Pt2PdTe4Se2 (Cm)

This crystal was built from Pt2PdTe6 (P-31m) by replacing 33.3% of the Te by Se in an ordered pattern.

Method
r2SCAN+D3(BJ): meta-GGA DFT (our DFT code), gave the structure
HSE06+D3(BJ): hybrid DFT (our DFT code), relaxed for itself
rVV10: plane-wave DFT (our DFT code), relaxed for itself

Computing times, on virtual CPUs of a shared AMD EPYC server
Method | k-points | One run
r2SCAN+D3(BJ) (our DFT code) | 5×5×6 | 2.1 min on 1 CPU
r2SCAN+D3(BJ) (VASP) | 5×5×6 | not given
rVV10 (our DFT code) | 5×5×6 | 1.8 min on 1 CPU
HSE06+D3(BJ) (our DFT code) | 5×5×6 | 1.8 min on 6 CPUs
One run is the wall time to compute the 9-atom cell from scratch, at fixed geometry with those k-points, plus any analysis of its bands, orbitals and charges, which differs between methods.

HSE06+D3(BJ) (our DFT code): In tests on layered crystals, this functional made a layer's own lattice about 1% too small, and put the layers about 3% too close. HSE06+D3(BJ) tends to make a metal's bands too wide and its moments too large, so a GGA is often nearer to measurement. The density of states is a broadened average over interpolated bands, and can be 20% or more from the value at the Fermi level itself.

Structure
The crystal is monoclinic (Cm). Its primitive cell in JSON:
{"lattice_angstrom": [[6.8444, -0.003, 0.0024], [-3.4248, 5.926, 0.0024], [0.0017, 0.003, 5.1468]], "species": ["Pd", "Te", "Te", "Te", "Te", "Se", "Se", "Pt", "Pt"], "fractional": [[0.9966, 0.9966, 0.9924], [0.3349, 0.0033, 0.2633], [0.0033, 0.3349, 0.2633], [0.6621, 0.6621, 0.2624], [0.3363, 0.3363, 0.7266], [0.6624, 0.0008, 0.7506], [0.0008, 0.6624, 0.7506], [0.3334, 0.6703, 0.9954], [0.6703, 0.3334, 0.9954]]}

Stability
Its r2SCAN+D3(BJ) energy of mixing from Pt2PdTe6 and Pt2PdSe6 in the P-31m structure is +12 meV/atom.

Properties
Method | Formation energy (eV/atom) | Volume per atom (Å³) | Density of states within 0.4 eV of E_F (states/eV per atom)
r2SCAN+D3(BJ) | −0.391 | 23.19 | 0.34
HSE06+D3(BJ) | −0.455 | 21.61 | 0.27
rVV10 | −0.319 | 24.76 | 0.40

It has no band gap in r2SCAN+D3(BJ). It has none in HSE06+D3(BJ) either.